MnOsCo6Ga4 (I4/mmm)

MnOsCo6Ga4 was built from FeCo3Ga2 (P4/mmm) by replacing 50% of the Fe by Mn in an ordered pattern, then replacing Fe by Os.

Method
VASP relaxed the cell in PBEsol, with PBE PAW potentials (Mn_pv, Co, Ga_d, Os), a 500 eV cutoff, Gaussian smearing of 0.1 eV.

Computing times, on virtual CPUs of a shared Intel Xeon server
Method | k-points | One run
PBEsol (VASP) | 8×8×8 | not given
r2SCAN (VASP) | 8×8×8 | not given
PBEsol+DMFT (w2dynamics) | 10×10×10 | 11 min on 16 CPUs
One run is the wall time to compute the 12-atom cell from scratch, at fixed geometry with those k-points, plus any analysis of its bands, orbitals and charges, which differs between methods. DMFT's k-points and times are for primitive cells, which can have fewer atoms, and one run covers its bands and all the iterations of its loop.

The cell's proportions changed by 28% as it relaxed. The formation energy's elemental references include antiferromagnetic fcc Mn. The density of states is a broadened average over interpolated bands, and can be 20% or more from the value at the Fermi level itself. The spins were started parallel, and another order may lie lower.

Properties
Formation energy (eV/atom): PBEsol gives −0.179
Spin moment per atom (μB): PBEsol gives 0.14
Volume per atom (Å³): PBEsol gives 11.41
Density of states within 0.4 eV of E_F (states/eV per atom): PBEsol gives 0.89

It has no band gap in PBEsol, and the states at the Fermi level are mainly Co d. The machine-learned potential SevenNet-0 has no result, as it relaxes the crystal to another structure. Dynamical mean-field theory (PBEsol+DMFT in w2dynamics; U = 7.3 eV and J = 0.88 eV on Co d; U = 6 eV and J = 0.76 eV on Mn d) describes the paramagnet at 600 K. Such results depend on U and J. The paramagnet is a metal whose quasiparticles are damped, so its mass enhancement is rough. It has a mass enhancement of 2.2 and unscreened d moments of up to 1.8 μB.

Structure
The crystal is tetragonal (I4/mmm). Its primitive cell in POSCAR format:
MnOsCo6Ga4
1.0
-2.6299 2.6299 0
-2.6299 -2.6299 0
2.6299 0 9.8952
Mn Os Co Ga
1 1 6 4
Direct
0 0 0
0.5 0.5 0
0.25 0.75 0.5
0.75 0.25 0.5
0.0836 0.5836 0.1672
0.5836 0.0836 0.1672
0.4164 0.9164 0.8328
0.9164 0.4164 0.8328
0.1674 0.1674 0.3348
0.6693 0.6693 0.3386
0.3307 0.3307 0.6614
0.8326 0.8326 0.6652